Relaxed structures: Ca2MgSbBi

In Ca2MgSbBi, every Mg atom was replaced by Be or Cd. Each began in the structure of Ca2MgSbBi, and the atoms and the lattice relaxed within its symmetry.

Ca2MgSbBi (Cmc21), relaxed in r2SCAN (our DFT code):
{"group": "Cmc2_1", "cell": {"a": 4.689, "b": 17.625, "c": 7.412}, "sites": [["Bi", "4a", 0, 0.1781, 0.2254], ["Ca", "4a", 0, 0.0235, 0.9983], ["Ca", "4a", 0, 0.1955, 0.6876], ["Mg", "4a", 0, 0.4019, 0.8329], ["Sb", "4a", 0, 0.4361, 0.2152]]}

Ca2MgSbBi (Cmc21), relaxed in r2SCAN+D4 (our DFT code):
{"group": "Cmc2_1", "cell": {"a": 4.682, "b": 17.573, "c": 7.336}, "sites": [["Bi", "4a", 0, 0.1783, 0.2224], ["Ca", "4a", 0, 0.0224, 0.9978], ["Ca", "4a", 0, 0.1953, 0.6922], ["Mg", "4a", 0, 0.4015, 0.831], ["Sb", "4a", 0, 0.4358, 0.2159]]}

Ca2MgSbBi (Cmc21), relaxed in WC (SIESTA):
{"group": "Cmc2_1", "cell": {"a": 4.709, "b": 17.541, "c": 7.15}, "sites": [["Bi", "4a", 0, 0.1803, 0.2096], ["Ca", "4a", 0, 0.019, 0.9997], ["Ca", "4a", 0, 0.1941, 0.7029], ["Mg", "4a", 0, 0.4001, 0.8249], ["Sb", "4a", 0, 0.4344, 0.2224]]}

Ca2BeSbBi (Cmc21), relaxed in PBEsol (our DFT code):
{"group": "Cmc2_1", "cell": {"a": 4.462, "b": 16.732, "c": 7.052}, "sites": [["Be", "4a", 0, 0.4173, 0.8275], ["Bi", "4a", 0, 0.1632, 0.2454], ["Ca", "4a", 0, 0.0169, 0.9791], ["Ca", "4a", 0, 0.203, 0.712], ["Sb", "4a", 0, 0.4334, 0.1954]]}

Ca2CdSbBi (Cmc21), relaxed in r2SCAN (our DFT code):
{"group": "Cmc2_1", "cell": {"a": 4.677, "b": 17.769, "c": 7.344}, "sites": [["Bi", "4a", 0, 0.1798, 0.2095], ["Ca", "4a", 0, 0.0215, 0.0017], ["Ca", "4a", 0, 0.1945, 0.6943], ["Cd", "4a", 0, 0.4025, 0.8323], ["Sb", "4a", 0, 0.434, 0.2216]]}

Ca2CdSbBi (Cmc21), relaxed in r2SCAN+D4 (our DFT code):
{"group": "Cmc2_1", "cell": {"a": 4.666, "b": 17.688, "c": 7.287}, "sites": [["Bi", "4a", 0, 0.1801, 0.2926], ["Ca", "4a", 0, 0.0209, 0.4984], ["Ca", "4a", 0, 0.1945, 0.8032], ["Cd", "4a", 0, 0.4023, 0.6689], ["Sb", "4a", 0, 0.4337, 0.2775]]}

Ca2CdSbBi (Cmc21), relaxed in WC (SIESTA):
{"group": "Cmc2_1", "cell": {"a": 4.673, "b": 17.484, "c": 7.109}, "sites": [["Bi", "4a", 0, 0.181, 0.1988], ["Ca", "4a", 0, 0.0175, 0.0035], ["Ca", "4a", 0, 0.1942, 0.6991], ["Cd", "4a", 0, 0.4017, 0.8283], ["Sb", "4a", 0, 0.432, 0.2297]]}

Ca2CdSbBi (Cmc21), held on the lattice of Ca2MgSbBi, relaxed in r2SCAN (our DFT code):
{"group": "Cmc2_1", "cell": {"a": 4.689, "b": 17.625, "c": 7.412}, "sites": [["Bi", "4a", 0, 0.1797, 0.2141], ["Ca", "4a", 0, 0.022, 0.0017], ["Ca", "4a", 0, 0.195, 0.6877], ["Cd", "4a", 0, 0.4032, 0.8342], ["Sb", "4a", 0, 0.4335, 0.2217]]}

Ca2CdSbBi (Cmc21), held on the lattice of Ca2MgSbBi, relaxed in PBEsol (our DFT code):
{"group": "Cmc2_1", "cell": {"a": 4.687, "b": 17.475, "c": 7.181}, "sites": [["Bi", "4a", 0, 0.1802, 0.2949], ["Ca", "4a", 0, 0.0184, 0.4989], ["Ca", "4a", 0, 0.1945, 0.8017], ["Cd", "4a", 0, 0.4025, 0.6711], ["Sb", "4a", 0, 0.4326, 0.274]]}

Ca2CdSbBi (Cmc21), held on the lattice of Ca2MgSbBi, relaxed in r2SCAN+D4 (our DFT code):
{"group": "Cmc2_1", "cell": {"a": 4.682, "b": 17.573, "c": 7.336}, "sites": [["Bi", "4a", 0, 0.1799, 0.2897], ["Ca", "4a", 0, 0.0209, 0.4987], ["Ca", "4a", 0, 0.1949, 0.8069], ["Cd", "4a", 0, 0.4027, 0.6678], ["Sb", "4a", 0, 0.4333, 0.2775]]}
